Crystal record: MoV4Si3 (I4/mcm)

This crystal was built from TiV4Si3 (I4/mcm) by replacing Ti by Nb, then replacing Nb by Mo.

Method
VASP relaxed the cell in r2SCAN, with PBE PAW potentials (Si, V_sv, Mo_sv), a 500 eV cutoff, Gaussian smearing of 0.1 eV. A copy was also relaxed with the machine-learned potential PET-MAD-S 1.6 and LDA (VASP).

Computing times, on virtual CPUs of a shared Intel Xeon server
Method | k-points | One run
r2SCAN (VASP) | 7×7×7 | 2.6 min on 12 CPUs
LDA (VASP) | 7×7×7 | 2.2 min on 4 CPUs
revTPSS (VASP) | 7×7×7 | 9.1 min on 4 CPUs
PET-MAD-S 1.6 | n/a | under 1 s on 1 CPU
One run is the wall time to compute the 16-atom cell from scratch, at fixed geometry with those k-points, plus any analysis of its bands, orbitals and charges, which differs between methods.

The density of states is a broadened average over interpolated bands, and can be 20% or more from the value at the Fermi level itself.

Structure
The crystal is tetragonal, I4/mcm (No. 140), with a = 9.386 Å, c = 4.814 Å. Its sites are Si 8h (0.172, 0.328, 0), 4a (0, 0, 1/4); Mo 4b (0, 1/2, 1/4); V 16k (0.224, 0.072, 0).

Properties
Method | Formation energy (eV/atom) | Volume per atom (Å³) | Bulk modulus (GPa) | Density of states within 0.4 eV of E_F (states/eV per atom)
r2SCAN | −0.546 | 13.25 | n/a | 0.67
PET-MAD-S 1.6 | −0.560 | 13.27 | 191 | n/a
LDA | −0.564 | 12.84 | n/a | 0.71

It has no band gap in r2SCAN, and the states at the Fermi level are mainly V d. Local-orbital vdW-DF2 in the program SIESTA disagrees on the formation energy, giving −0.284 eV/atom.

Stability
At 0 K, PET-MAD-S 1.6 finds no imaginary vibration at the zone centre.